Relaxed structures: YTiGe

Films of YTiGe with (100) faces were cut to different thicknesses. Each has the bulk's composition, and bare surfaces. The in-plane lattice was held at the bulk's, and all atoms relaxed.

The (100) surface of YTiGe (I4/mmm), 4.0 Å film, spin-polarized, relaxed in r2SCAN:
12
Lattice="15.4367 0 0 0 4.0568 0 0 0 14.9997" pbc="T T F"
Y 4.92 2.028 6.315
Y 10.517 2.028 6.315
Ti 7.718 0 6.357
Ti 0 0 6.804
Ge 1.932 2.028 6.871
Ge 13.505 2.028 6.871
Ge 5.786 0 8.129
Ge 9.65 0 8.129
Ti 7.718 2.028 8.196
Ti 0 2.028 8.643
Y 2.798 0 8.684
Y 12.638 0 8.684

The (100) surface of YTiGe (I4/mmm), 4.0 Å film, spin-polarized, relaxed in PBEsol:
12
Lattice="15.2726 0 0 0 3.9995 0 0 0 14.9997" pbc="T T F"
Y 4.899 2 6.373
Y 10.374 2 6.373
Ti 7.636 0 6.469
Ti 0 0 6.714
Ge 1.905 2 6.805
Ge 13.368 2 6.805
Ge 5.731 0 8.195
Ge 9.541 0 8.195
Ti 7.636 2 8.285
Ti 0 2 8.531
Y 2.737 0 8.626
Y 12.535 0 8.626

The (100) surface of YTiGe (I4/mmm), 6.0 Å film, spin-polarized, relaxed in r2SCAN:
18
Lattice="15.4367 0 0 0 4.0568 0 0 0 16.9994" pbc="T T F"
Ti 0 0 6.363
Y 5.036 2.028 6.45
Y 10.401 2.028 6.45
Ge 1.866 2.028 6.508
Ge 13.57 2.028 6.508
Ti 7.718 0 6.63
Y 2.656 0 8.5
Ge 5.738 0 8.5
Ge 9.699 0 8.5
Y 12.781 0 8.5
Ti 0 2.028 8.5
Ti 7.718 2.028 8.5
Ti 7.718 0 10.369
Ge 1.866 2.028 10.491
Y 5.036 2.028 10.55
Y 10.401 2.028 10.55
Ge 13.57 2.028 10.491
Ti 0 0 10.636

The (100) surface of YTiGe (I4/mmm), 6.0 Å film, spin-polarized, relaxed in PBEsol:
18
Lattice="15.2726 0 0 0 3.9995 0 0 0 16.9994" pbc="T T F"
Ti 0 0 6.371
Ge 1.812 2 6.516
Y 4.966 2 6.478
Y 10.307 2 6.478
Ge 13.461 2 6.516
Ti 7.636 0 6.756
Y 2.643 0 8.5
Ge 5.647 0 8.5
Ge 9.626 0 8.5
Y 12.63 0 8.5
Ti 0 2 8.5
Ti 7.636 2 8.5
Ti 7.636 0 10.243
Ge 1.812 2 10.483
Y 4.966 2 10.521
Y 10.307 2 10.521
Ge 13.461 2 10.483
Ti 0 0 10.628

The (100) surface of YTiGe (I4/mmm), 8.0 Å film, spin-polarized, relaxed in r2SCAN:
24
Lattice="15.4367 0 0 0 4.0568 0 0 0 18.999" pbc="T T F"
Ti 7.718 0 6.407
Y 4.965 2.028 6.417
Y 10.472 2.028 6.417
Ti 0 0 6.549
Ge 1.864 2.028 6.639
Ge 13.573 2.028 6.639
Ge 5.8 0 8.34
Ge 9.637 0 8.34
Ti 7.718 2.028 8.34
Y 2.674 0 8.568
Y 12.763 0 8.568
Ti 0 2.028 8.594
Ti 7.718 0 10.405
Y 5.044 2.028 10.431
Y 10.392 2.028 10.431
Ti 0 0 10.659
Ge 1.918 2.028 10.659
Ge 13.518 2.028 10.659
Ge 5.855 0 12.36
Ge 9.582 0 12.36
Ti 7.718 2.028 12.45
Y 2.753 0 12.582
Y 12.683 0 12.582
Ti 0 2.028 12.592

The (100) surface of YTiGe (I4/mmm), 8.0 Å film, spin-polarized, relaxed in PBEsol:
24
Lattice="15.2726 0 0 0 3.9995 0 0 0 18.999" pbc="T T F"
Y 4.924 2 6.435
Y 10.349 2 6.435
Ti 0 0 6.63
Ti 7.636 0 6.62
Ge 1.801 2 6.664
Ge 13.471 2 6.664
Ge 5.689 0 8.375
Ge 9.584 0 8.375
Ti 7.636 2 8.389
Y 2.671 0 8.548
Y 12.602 0 8.548
Ti 0 2 8.691
Ti 7.636 0 10.308
Y 4.966 2 10.451
Y 10.307 2 10.451
Ti 0 0 10.61
Ge 1.947 2 10.624
Ge 13.325 2 10.624
Ge 5.835 0 12.335
Ge 9.438 0 12.335
Ti 0 2 12.379
Ti 7.636 2 12.369
Y 2.712 0 12.564
Y 12.56 0 12.564
